Tetragonal Y4CNO2 from first principles

Y4CNO2 was built from Sc4CNO2 (I4/mmm) by replacing Sc by Y.

Our DFT code relaxed the cell in r2SCAN, with our DFT code's soft PAW datasets, plane waves to 500 eV, Gaussian smearing of 0.1 eV. A copy was also relaxed with PBEsol (our DFT code).

Computing times, on virtual CPUs of a shared AMD EPYC server
Method | k-points | One run
r2SCAN (our DFT code) | 11×11×11 | 79 s on 1 CPU
PBEsol (our DFT code) | 11×11×11 | 39 s on 1 CPU
OFR2 (VASP) | 11×11×11 | not given
r2SCAN+rVV10 (VASP) | 11×11×11 | not given
HSE06 (our DFT code) | 9×9×9 | 36 s on 8 CPUs
One run is the wall time to compute the 8-atom cell from scratch, at fixed geometry with those k-points, plus any analysis of its bands, orbitals and charges, which differs between methods.

The formation energy's elemental references include diamond-cubic C. The resistivity is only the part that phonons cause in a perfect, ordered crystal, by the Boltzmann equation with harmonic phonons and no thermal expansion. In tests, half of 74 compounds measured 1.1 to 2 times r2SCAN's value, or 1.2 to 2.1 times PBEsol's, in part from their defects. A quarter measured more, carbides often several times as much, and a few about a third less than was computed. Oxides are less sure: in IrO₂, both functionals give only about a quarter of a clean crystal's value. The mean over directions is the inverse of the mean conductivity, and is near a polycrystal's value.

Formation energy (eV/atom): r2SCAN gives −2.308, PBEsol gives −2.168
Volume per atom (Å³): r2SCAN gives 14.67, PBEsol gives 14.29
Resistivity from phonons at 300 K (mean over directions), in μΩ cm: r2SCAN gives 21.5, PBEsol gives 21.3
Bulk modulus (GPa): PBEsol gives 159

It has no band gap in r2SCAN, and the states at the Fermi level are mainly Y d. It has none in HSE06 either.

At 0 K, r2SCAN finds no imaginary vibration in a supercell of 512 atoms.

data_Y4CNO2
_symmetry_space_group_name_H-M 'I4/mmm'
_symmetry_Int_Tables_number 139
_cell_length_a 4.909
_cell_length_b 4.909
_cell_length_c 9.739
_cell_angle_alpha 90
_cell_angle_beta 90
_cell_angle_gamma 90
loop_
_atom_site_label
_atom_site_fract_x
_atom_site_fract_y
_atom_site_fract_z
C1 0 0 0
N1 0 0 0.5
O1 0 0.5 0.25
Y1 0 0.5 0
Y2 0 0 0.2511